Relaxed structures: Bi5SbTe9

One point defect at a time was put into Bi5SbTe9: Te vacancy (site 2 of 6); Bi-on-Te antisite (site 3 of 6). The perfect cell has 30 atoms. Its lattice was held, and the atoms relaxed.

A neutral Te vacancy (site 2 of 6) in Bi5SbTe9 (Cm), 30-atom cell, relaxed in PBE+D3(BJ) (VASP):
29
Lattice="7.5643 0 0.0022 3.7821 6.5517 0.0011 2.5273 0 20.1856" pbc="T T T"
Bi 8.898 2.191 1.933
Bi 5.012 4.421 1.918
Bi 8.786 6.496 1.946
Te 3.748 2.205 3.707
Te 7.568 4.387 3.69
Te 11.387 6.516 3.692
Te 6.26 2.137 6.343
Te 2.584 0.008 6.352
Te 10.046 4.441 6.353
Sb 5.033 0.004 8.06
Bi 8.826 2.193 8.096
Bi 5.029 4.381 8.077
Te 7.538 0.016 10.075
Te 3.789 2.177 10.077
Te 7.564 4.403 10.074
Bi 2.498 0.02 12.146
Bi 6.325 2.21 12.115
Bi 10.076 4.35 12.134
Te 5.048 0.02 13.863
Te 8.822 2.196 13.919
Te 5.025 4.373 13.883
Te 3.826 2.151 16.487
Te 7.524 4.479 16.489
Te 11.363 6.489 16.533
Sb 2.445 0.151 18.071
Bi 6.716 2.2 18.302
Bi 9.874 4.001 18.319
Te 5.071 0.009 20.147
Te 12.598 4.389 20.144

A neutral Bi-on-Te antisite (site 3 of 6) in Bi5SbTe9 (Cm), 30-atom cell, spin-polarized, relaxed in PBE+D3(BJ) (VASP):
30
Lattice="7.5643 0 0.0022 3.7821 6.5517 0.0011 2.5273 0 20.1856" pbc="T T T"
Te 6.318 2.164 0.003
Bi 5.033 0.006 2.018
Bi 8.818 2.195 2.014
Bi 5.056 4.345 2.002
Te 7.571 0.006 3.766
Te 3.789 2.199 3.796
Te 7.548 4.351 3.783
Bi 6.276 2.127 6.187
Te 2.593 0.009 6.389
Te 10.065 4.416 6.388
Sb 5.075 0.032 8.011
Bi 5.077 4.327 8.045
Bi 8.789 2.185 8.053
Te 7.543 0.012 10.128
Te 3.807 2.161 10.115
Te 7.565 4.384 10.125
Bi 6.309 2.189 12.074
Bi 10.093 4.357 12.122
Bi 6.29 6.546 12.144
Te 8.817 2.202 13.901
Te 5.028 4.355 13.893
Te 8.839 6.547 13.877
Te 3.752 2.128 16.434
Te 7.541 4.432 16.434
Te 11.421 6.548 16.432
Bi 6.305 2.186 18.147
Sb 6.308 6.545 18.138
Bi 10.092 4.374 18.16
Te 5.032 0.005 20.172
Te 12.619 4.39 20.173
